Relaxed structures: CaMgPt2Al

Films of CaMgPt2Al with (100) faces were cut to different thicknesses. Each has the bulk's composition, and bare surfaces. The in-plane lattice was held at the bulk's, and all atoms relaxed.

CaMgPt2Al (I-4m2), relaxed in PBEsol:
{"group": "I-4m2", "cell": {"a": 4.089, "c": 11.501}, "sites": [["Al", "2d", 0, 0.5, 0.75], ["Ca", "2a", 0, 0, 0], ["Mg", "2c", 0, 0.5, 0.25], ["Pt", "4e", 0, 0, 0.3859]]}

The (100) surface of CaMgPt2Al (I-4m2), 6.1 Å film, relaxed in r2SCAN:
15
Lattice="4.113 0 0 0 11.5056 0 0 0 17.0886" pbc="T T F"
Mg 0 2.766 6.401
Pt 2.056 10.112 6.389
Al 0 8.778 6.58
Pt 2.056 1.216 6.664
Ca 2.056 5.809 6.778
Ca 0 0.057 8.544
Al 2.056 2.807 8.544
Pt 0 4.372 8.544
Pt 0 7.154 8.544
Mg 2.056 8.789 8.544
Ca 2.056 5.809 10.311
Pt 2.056 1.216 10.424
Al 0 8.778 10.509
Mg 0 2.766 10.687
Pt 2.056 10.112 10.699

The (100) surface of CaMgPt2Al (I-4m2), 6.1 Å film, relaxed in PBEsol:
15
Lattice="4.0885 0 0 0 11.5006 0 0 0 17.0886" pbc="T T F"
Mg 0 2.765 6.391
Pt 2.044 10.12 6.395
Al 0 8.771 6.578
Pt 2.044 1.204 6.684
Ca 2.044 5.805 6.8
Ca 0 0.054 8.544
Al 2.044 2.815 8.544
Pt 0 4.379 8.544
Pt 0 7.139 8.544
Mg 2.044 8.786 8.544
Ca 2.044 5.805 10.289
Pt 2.044 1.204 10.405
Al 0 8.771 10.511
Mg 0 2.765 10.697
Pt 2.044 10.12 10.694

The (100) surface of CaMgPt2Al (I-4m2), 8.2 Å film, relaxed in r2SCAN:
20
Lattice="4.113 0 0 0 11.5056 0 0 0 19.1329" pbc="T T F"
Mg 0 2.689 6.278
Pt 2.056 10.06 6.483
Pt 2.056 1.162 6.659
Ca 2.056 5.926 6.734
Al 0 8.754 6.654
Pt 0 4.42 8.292
Al 2.056 2.873 8.404
Ca 0 0.016 8.554
Pt 0 7.13 8.558
Mg 2.056 8.747 8.679
Mg 0 2.994 10.454
Pt 2.056 1.377 10.575
Ca 2.056 5.769 10.579
Al 0 8.626 10.729
Pt 2.056 10.173 10.841
Ca 0 0.173 12.399
Al 2.056 3.001 12.479
Pt 0 6.914 12.474
Pt 0 4.307 12.65
Mg 2.056 8.442 12.855

The (100) surface of CaMgPt2Al (I-4m2), 8.2 Å film, relaxed in PBEsol:
20
Lattice="4.0885 0 0 0 11.5006 0 0 0 19.1329" pbc="T T F"
Mg 0 2.687 6.279
Pt 2.044 10.063 6.496
Pt 2.044 1.147 6.686
Al 0 8.743 6.661
Ca 2.044 5.932 6.764
Pt 0 4.431 8.293
Al 2.044 2.878 8.41
Ca 0 0.01 8.555
Pt 0 7.116 8.573
Mg 2.044 8.745 8.685
Mg 0 2.995 10.447
Pt 2.044 1.365 10.56
Ca 2.044 5.76 10.578
Al 0 8.628 10.723
Pt 2.044 10.181 10.84
Ca 0 0.182 12.369
Pt 0 6.898 12.447
Al 2.044 2.993 12.472
Pt 0 4.313 12.637
Mg 2.044 8.437 12.854

The (100) surface of CaMgPt2Al (I-4m2), 10.2 Å film, relaxed in r2SCAN:
25
Lattice="4.113 0 0 0 11.5056 0 0 0 21.1773" pbc="T T F"
Mg 0 2.697 6.344
Pt 2.056 10.068 6.424
Al 0 8.752 6.599
Pt 2.056 1.165 6.702
Ca 2.056 5.843 6.751
Pt 0 4.388 8.376
Ca 0 0.042 8.549
Al 2.056 2.874 8.473
Pt 0 7.111 8.517
Mg 2.056 8.691 8.567
Pt 2.056 1.406 10.589
Mg 0 2.993 10.589
Ca 2.056 5.748 10.589
Al 0 8.654 10.589
Pt 2.056 10.251 10.589
Ca 0 0.042 12.628
Mg 2.056 8.691 12.61
Al 2.056 2.874 12.705
Pt 0 7.111 12.661
Pt 0 4.388 12.802
Ca 2.056 5.843 14.426
Pt 2.056 1.165 14.475
Al 0 8.752 14.578
Mg 0 2.697 14.833
Pt 2.056 10.068 14.754

The (100) surface of CaMgPt2Al (I-4m2), 10.2 Å film, relaxed in PBEsol:
25
Lattice="4.0885 0 0 0 11.5006 0 0 0 21.1773" pbc="T T F"
Mg 0 2.697 6.351
Pt 2.044 10.076 6.436
Al 0 8.745 6.609
Pt 2.044 1.153 6.728
Ca 2.044 5.843 6.785
Pt 0 4.398 8.386
Al 2.044 2.871 8.488
Pt 0 7.094 8.531
Ca 0 0.039 8.558
Mg 2.044 8.691 8.574
Pt 2.044 1.394 10.589
Mg 0 2.993 10.589
Ca 2.044 5.746 10.589
Al 0 8.654 10.589
Pt 2.044 10.257 10.589
Ca 0 0.039 12.619
Pt 0 7.094 12.647
Mg 2.044 8.691 12.603
Al 2.044 2.871 12.689
Pt 0 4.398 12.792
Pt 2.044 1.153 14.449
Ca 2.044 5.843 14.392
Al 0 8.745 14.568
Pt 2.044 10.076 14.741
Mg 0 2.697 14.827

The (100) surface of CaMgPt2Al (I-4m2), 12.3 Å film, relaxed in r2SCAN:
30
Lattice="4.113 0 0 0 11.5056 0 0 0 23.2216" pbc="T T F"
Mg 0 2.669 6.3
Pt 2.056 10.039 6.454
Al 0 8.733 6.634
Pt 2.056 1.143 6.657
Ca 2.056 5.87 6.749
Pt 0 4.392 8.32
Al 2.056 2.859 8.413
Ca 0 0.014 8.54
Pt 0 7.107 8.563
Mg 2.056 8.702 8.62
Mg 0 2.938 10.485
Pt 2.056 1.379 10.55
Ca 2.056 5.783 10.565
Al 0 8.676 10.651
Pt 2.056 10.236 10.665
Al 2.056 2.923 12.571
Pt 0 4.483 12.557
Ca 0 0.03 12.657
Pt 0 7.132 12.671
Mg 2.056 8.691 12.737
Mg 0 2.949 14.602
Pt 2.056 1.354 14.659
Ca 2.056 5.767 14.682
Al 0 8.612 14.808
Pt 2.056 10.144 14.901
Ca 0 0.117 16.472
Al 2.056 2.98 16.588
Pt 0 6.895 16.564
Pt 0 4.286 16.767
Mg 2.056 8.422 16.922

The (100) surface of CaMgPt2Al (I-4m2), 12.3 Å film, relaxed in PBEsol:
30
Lattice="4.0885 0 0 0 11.5006 0 0 0 23.2216" pbc="T T F"
Mg 0 2.666 6.317
Pt 2.044 10.047 6.47
Al 0 8.727 6.646
Pt 2.044 1.13 6.698
Ca 2.044 5.87 6.789
Pt 0 4.402 8.336
Al 2.044 2.861 8.439
Ca 0 0.009 8.555
Pt 0 7.092 8.578
Mg 2.044 8.699 8.63
Mg 0 2.94 10.494
Pt 2.044 1.368 10.555
Ca 2.044 5.783 10.575
Al 0 8.67 10.655
Pt 2.044 10.242 10.666
Ca 0 0.032 12.647
Al 2.044 2.92 12.567
Pt 0 4.492 12.556
Pt 0 7.118 12.666
Mg 2.044 8.69 12.727
Pt 2.044 1.341 14.644
Mg 0 2.949 14.591
Ca 2.044 5.759 14.667
Al 0 8.611 14.783
Pt 2.044 10.153 14.886
Ca 0 0.119 16.433
Pt 0 6.88 16.523
Al 2.044 2.976 16.575
Pt 0 4.296 16.751
Mg 2.044 8.416 16.905
